Relaxed structures: Mg8PdAu2

Films of Mg8PdAu2 with (001) faces were cut to different thicknesses. Each has the bulk's composition, and bare surfaces. Indices refer to the conventional cell of the ordered crystal (Immm). The in-plane lattice was held at the bulk's, and all atoms relaxed.

The (001) surface of Mg8PdAu2 (Immm), 6.2 Å film, relaxed in r2SCAN:
11
Lattice="4.4774 0 0 0 7.4599 0 0 0 17.8107" pbc="T T F"
Au 2.239 0 6.76
Mg 0 1.582 6.86
Mg 0 5.878 6.86
Mg 2.239 3.73 7.046
Mg 2.239 1.556 8.905
Pd 0 3.73 8.905
Mg 2.239 5.904 8.905
Mg 2.239 3.73 10.765
Mg 0 1.582 10.951
Mg 0 5.878 10.951
Au 2.239 0 11.051

The (001) surface of Mg8PdAu2 (Immm), 6.2 Å film, relaxed in PBEsol:
11
Lattice="4.4543 0 0 0 7.4417 0 0 0 17.8107" pbc="T T F"
Au 2.227 0 6.751
Mg 0 1.581 6.867
Mg 0 5.861 6.867
Mg 2.227 3.721 7.036
Mg 2.227 1.552 8.905
Pd 0 3.721 8.905
Mg 2.227 5.89 8.905
Mg 2.227 3.721 10.775
Mg 0 1.581 10.944
Mg 0 5.861 10.944
Au 2.227 0 11.06

The (001) surface of Mg8PdAu2 (Immm), 12.5 Å film, relaxed in r2SCAN:
22
Lattice="4.4774 0 0 0 7.4599 0 0 0 24.0587" pbc="T T F"
Au 2.239 0 6.717
Mg 0 1.591 6.84
Mg 0 5.869 6.84
Mg 2.239 3.73 7.086
Pd 0 3.73 8.777
Mg 2.239 1.503 8.896
Mg 2.239 5.957 8.896
Mg 2.239 3.73 10.712
Mg 0 1.687 10.853
Mg 0 5.773 10.853
Au 2.239 0 11.253
Au 0 3.73 12.805
Mg 2.239 2.043 13.206
Mg 2.239 5.417 13.206
Mg 0 0 13.347
Mg 0 2.227 15.163
Mg 0 5.233 15.163
Pd 2.239 0 15.281
Mg 0 0 16.972
Mg 2.239 2.139 17.219
Mg 2.239 5.321 17.219
Au 0 3.73 17.341

The (001) surface of Mg8PdAu2 (Immm), 12.5 Å film, relaxed in PBEsol:
22
Lattice="4.4543 0 0 0 7.4417 0 0 0 24.0587" pbc="T T F"
Au 2.227 0 6.713
Mg 0 1.591 6.843
Mg 0 5.85 6.843
Mg 2.227 3.721 7.075
Pd 0 3.721 8.789
Mg 2.227 1.497 8.9
Mg 2.227 5.944 8.9
Mg 2.227 3.721 10.717
Mg 0 1.677 10.843
Mg 0 5.765 10.843
Au 2.227 0 11.271
Au 0 3.721 12.788
Mg 2.227 2.044 13.216
Mg 2.227 5.397 13.216
Mg 0 0 13.342
Mg 0 2.223 15.159
Mg 0 5.218 15.159
Pd 2.227 0 15.269
Mg 0 0 16.984
Mg 2.227 2.13 17.216
Mg 2.227 5.312 17.216
Au 0 3.721 17.346

The (001) surface of Mg8PdAu2 (Immm), 18.7 Å film, relaxed in r2SCAN:
33
Lattice="4.4774 0 0 0 7.4599 0 0 0 30.3068" pbc="T T F"
Au 2.239 0 6.697
Mg 0 1.582 6.829
Mg 0 5.878 6.829
Mg 2.239 3.73 7.081
Pd 0 3.73 8.759
Mg 2.239 1.496 8.88
Mg 2.239 5.964 8.88
Mg 2.239 3.73 10.692
Mg 0 1.667 10.835
Mg 0 5.793 10.835
Au 2.239 0 11.245
Au 0 3.73 12.755
Mg 2.239 2.062 13.191
Mg 2.239 5.397 13.191
Mg 0 0 13.357
Pd 2.239 0 15.153
Mg 0 2.265 15.153
Mg 0 5.195 15.153
Mg 0 0 16.95
Mg 2.239 2.062 17.116
Mg 2.239 5.397 17.116
Au 0 3.73 17.552
Au 2.239 0 19.061
Mg 0 1.667 19.472
Mg 0 5.793 19.472
Mg 2.239 3.73 19.615
Mg 2.239 1.496 21.426
Mg 2.239 5.964 21.426
Pd 0 3.73 21.548
Mg 2.239 3.73 23.225
Mg 0 1.582 23.477
Mg 0 5.878 23.477
Au 2.239 0 23.61

The (001) surface of Mg8PdAu2 (Immm), 18.7 Å film, relaxed in PBEsol:
33
Lattice="4.4543 0 0 0 7.4417 0 0 0 30.3068" pbc="T T F"
Au 2.227 0 6.691
Mg 0 1.583 6.83
Mg 0 5.859 6.83
Mg 2.227 3.721 7.066
Pd 0 3.721 8.769
Mg 2.227 1.492 8.884
Mg 2.227 5.95 8.884
Mg 2.227 3.721 10.7
Mg 0 1.659 10.827
Mg 0 5.783 10.827
Au 2.227 0 11.267
Au 0 3.721 12.743
Mg 2.227 2.064 13.205
Mg 2.227 5.378 13.205
Mg 0 0 13.354
Pd 2.227 0 15.153
Mg 0 2.262 15.153
Mg 0 5.18 15.153
Mg 0 0 16.952
Mg 2.227 2.064 17.102
Mg 2.227 5.378 17.102
Au 0 3.721 17.564
Au 2.227 0 19.04
Mg 0 1.659 19.48
Mg 0 5.783 19.48
Mg 2.227 3.721 19.607
Mg 2.227 1.492 21.423
Mg 2.227 5.95 21.423
Pd 0 3.721 21.538
Mg 2.227 3.721 23.241
Mg 0 1.583 23.476
Mg 0 5.859 23.476
Au 2.227 0 23.616
